Relaxed structures: InSc2N3

The outermost plane of N on both faces of a (10-10) film of InSc2N3 was replaced by P, As or Sb. The film has 24 atoms in its cell. They relaxed, at the in-plane lattice that an earlier step gave it.

A (10-10) film of InSc2N3, about 11 Å thick ({211} on the underlying cubic axes), relaxed in PBE (Quantum ESPRESSO):
24
Lattice="7.857 0 0 0 3.2497 0 0 0 23.3093" pbc="T T F"
N 1.154 0 6.576
Sc 5.036 0 6.792
In 0.036 1.625 7.241
N 3.995 1.625 7.439
Sc 2.4 0 8.218
N 6.357 0 8.292
N 1.365 1.625 9.316
Sc 5.165 1.625 9.4
In 7.838 0 10.218
N 3.93 0 10.289
Sc 2.632 1.625 11.144
N 6.49 1.625 11.163
N 1.367 0 12.146
Sc 5.225 0 12.165
N 3.927 1.625 13.02
In 0.019 1.625 13.091
Sc 2.692 0 13.909
N 6.492 0 13.993
N 1.5 1.625 15.017
Sc 5.457 1.625 15.091
N 3.862 0 15.87
In 7.821 0 16.069
Sc 2.821 1.625 16.517
N 6.702 1.625 16.733

A (10-10) film of InSc2N3, about 11 Å thick ({211} on the underlying cubic axes), with P for the outermost N, relaxed in PBE (Quantum ESPRESSO):
24
Lattice="7.857 0 0 0 3.2497 0 0 0 23.1567" pbc="T T F"
P 1.385 0 5.708
Sc 5.218 0 6.733
In 0.02 1.625 7.129
N 4.134 1.625 7.434
Sc 2.605 0 8.242
N 6.457 0 8.361
N 1.428 1.625 9.134
Sc 5.239 1.625 9.343
In 0.02 0 10.132
N 3.925 0 10.201
Sc 2.632 1.625 11.067
N 6.502 1.625 11.16
N 1.355 0 11.996
Sc 5.225 0 12.089
N 3.932 1.625 12.956
In 7.837 1.625 13.025
Sc 2.618 0 13.813
N 6.429 0 14.023
N 1.4 1.625 14.796
Sc 5.252 1.625 14.915
N 3.723 0 15.722
In 7.837 0 16.028
Sc 2.639 1.625 16.424
P 6.472 1.625 17.449

A (10-10) film of InSc2N3, about 11 Å thick ({211} on the underlying cubic axes), with As for the outermost N, relaxed in PBE (Quantum ESPRESSO):
24
Lattice="7.857 0 0 0 3.2497 0 0 0 23.1567" pbc="T T F"
As 1.405 0 5.547
Sc 5.232 0 6.734
In 0.021 1.625 7.136
N 4.144 1.625 7.439
Sc 2.628 0 8.246
N 6.462 0 8.374
N 1.436 1.625 9.118
Sc 5.247 1.625 9.345
In 0.026 0 10.132
N 3.925 0 10.201
Sc 2.633 1.625 11.066
N 6.503 1.625 11.169
N 1.354 0 11.988
Sc 5.224 0 12.09
N 3.932 1.625 12.956
In 7.831 1.625 13.025
Sc 2.61 0 13.811
N 6.421 0 14.038
N 1.395 1.625 14.783
Sc 5.229 1.625 14.91
N 3.713 0 15.718
In 7.836 0 16.021
Sc 2.625 1.625 16.423
As 6.452 1.625 17.609

A (10-10) film of InSc2N3, about 11 Å thick ({211} on the underlying cubic axes), with Sb for the outermost N, relaxed in PBE (Quantum ESPRESSO):
24
Lattice="7.857 0 0 0 3.2497 0 0 0 23.1567" pbc="T T F"
Sb 7.669 0 4.849
Sc 5.251 0 6.693
In 0.079 1.625 7.248
N 4.082 1.625 7.425
Sc 2.784 0 8.374
N 6.489 0 8.363
N 1.415 1.625 9.055
Sc 5.278 1.625 9.338
In 0.033 0 10.145
N 3.933 0 10.193
Sc 2.655 1.625 11.109
N 6.514 1.625 11.169
N 1.343 0 11.988
Sc 5.202 0 12.048
N 3.924 1.625 12.964
In 7.824 1.625 13.011
Sc 2.579 0 13.818
N 6.442 0 14.102
N 1.368 1.625 14.793
Sc 5.072 1.625 14.783
N 3.775 0 15.731
In 7.778 0 15.908
Sc 2.606 1.625 16.464
Sb 0.188 1.625 18.307
